Relaxed structures: Pb2ZrTiO6

One point defect at a time was put into Pb2ZrTiO6: O vacancy (next to 2 Zr); Ti interstitial. The perfect cell has 30 atoms. Its lattice was held, and the atoms relaxed.

Pb2ZrTiO6 (Pm), relaxed in r2SCAN (VASP):
{"group": "Pm", "cell": {"a": 4.03, "b": 7.975, "c": 4.299, "beta": 90.0}, "sites": [["O", "1a", 0.0001, 0, 0.5181], ["O", "1a", 0.5003, 0, 0.9728], ["O", "1b", 0.0001, 0.5, 0.506], ["O", "1b", 0.5, 0.5, 0.0092], ["O", "2c", 0.5002, 0.2619, 0.5129], ["Pb", "2c", 0.9998, 0.2592, 0.8691], ["Ti", "1b", 0.4996, 0.5, 0.4191], ["Zr", "1a", 0.5001, 0, 0.4304]]}

A neutral O vacancy (next to 2 Zr) in Pb2ZrTiO6 (Pm), 30-atom cell, relaxed in r2SCAN (VASP):
29
Lattice="4.0298 0 4.2994 0 7.9752 0 -8.0596 0 4.2994" pbc="T T T"
Ti -1.982 3.988 1.772
Zr -2.051 0 1.88
O 0.002 3.988 2.138
O -2.006 2.075 2.177
O 2.014 2.069 2.182
O -4.03 3.988 2.193
O -2.006 5.901 2.177
O 2.014 5.906 2.182
O -4.023 0 2.277
Pb -0.008 1.932 3.685
Pb -4.041 2.152 3.747
Pb -4.041 5.823 3.747
Pb -0.008 6.043 3.685
O -6.174 0 4.209
O -1.927 0 4.183
O 2.049 0 4.209
O -2.106 3.988 4.326
O 2.08 3.988 4.314
O -6.019 3.988 4.366
Ti -6.063 3.988 6.142
Ti -2.034 3.988 6.081
Zr -6.022 0 6.158
Zr -2.012 0 6.162
O -4.041 0 6.471
O -2.017 2.086 6.516
O -4.023 3.988 6.485
O -2.017 5.889 6.516
Pb -4.009 2.082 8.078
Pb -4.009 5.893 8.078

A neutral Ti interstitial in Pb2ZrTiO6 (Pm), 30-atom cell, relaxed in r2SCAN (VASP):
31
Lattice="4.0298 0 4.2994 0 7.9752 0 -8.0596 0 4.2994" pbc="T T T"
Pb 0.02 6.115 0.269
Ti -1.987 3.966 1.82
Zr -1.96 0.041 1.908
O -2.017 2.085 2.061
O -0.009 3.966 2.232
O 1.995 2.062 2.267
O -2.037 5.904 2.293
O 0.005 0.121 2.511
Pb -4.093 5.887 3.386
Pb -3.99 2.097 3.718
Pb 0.035 2.124 3.848
Pb 0.019 5.818 3.785
O -6.31 0.018 4.204
O -2.087 0.207 4.153
O -2.027 3.847 4.171
O 2.268 7.894 4.211
O -6.192 3.957 4.267
O 2.11 4.085 4.339
Ti -2.061 3.935 5.959
Zr -2.017 0.087 6.101
Ti -6.02 3.953 6.061
Zr -6.087 0.073 6.228
O -4.037 3.815 6.203
Ti -4.028 5.785 6.205
O -2.026 5.911 6.209
O -4.056 7.804 6.179
O 0.018 0.032 6.415
O 0.009 3.956 6.358
O -2.037 2.061 6.547
O -5.993 5.896 6.465
Pb -3.916 2.179 8.147

A neutral Ti interstitial in Pb2ZrTiO6 (Pm), 30-atom cell, relaxed in PBEsol (Quantum ESPRESSO):
31
Lattice="4.0076 0 4.2736 0 7.9335 0 -8.0153 0 4.2736" pbc="T T T"
Pb 0.031 6.094 0.277
Ti -1.972 3.944 1.807
Zr -1.937 0.037 1.902
O -1.994 2.072 2.055
O 1.989 2.053 2.238
O 0 3.947 2.206
O -2.009 5.873 2.28
O 0.007 0.122 2.557
Pb -4.07 5.857 3.37
Pb -3.958 2.068 3.699
Pb 0.035 2.123 3.846
Pb 0.017 5.778 3.778
O -2.107 0.209 4.132
O -2.009 3.826 4.145
O -6.26 0.004 4.162
O -6.162 3.958 4.211
O 2.291 7.878 4.183
O 2.11 4.046 4.305
Ti -2.049 3.913 5.928
Ti -5.995 3.936 5.992
Zr -2.01 0.082 6.079
O -4.019 3.804 6.145
O -4.045 7.758 6.142
Zr -6.07 0.063 6.184
Ti -4.017 5.763 6.171
O -2.023 5.873 6.178
O 0.009 3.938 6.309
O 0.024 0.032 6.355
O -2.029 2.053 6.508
O -5.959 5.855 6.455
Pb -3.95 2.171 8.088
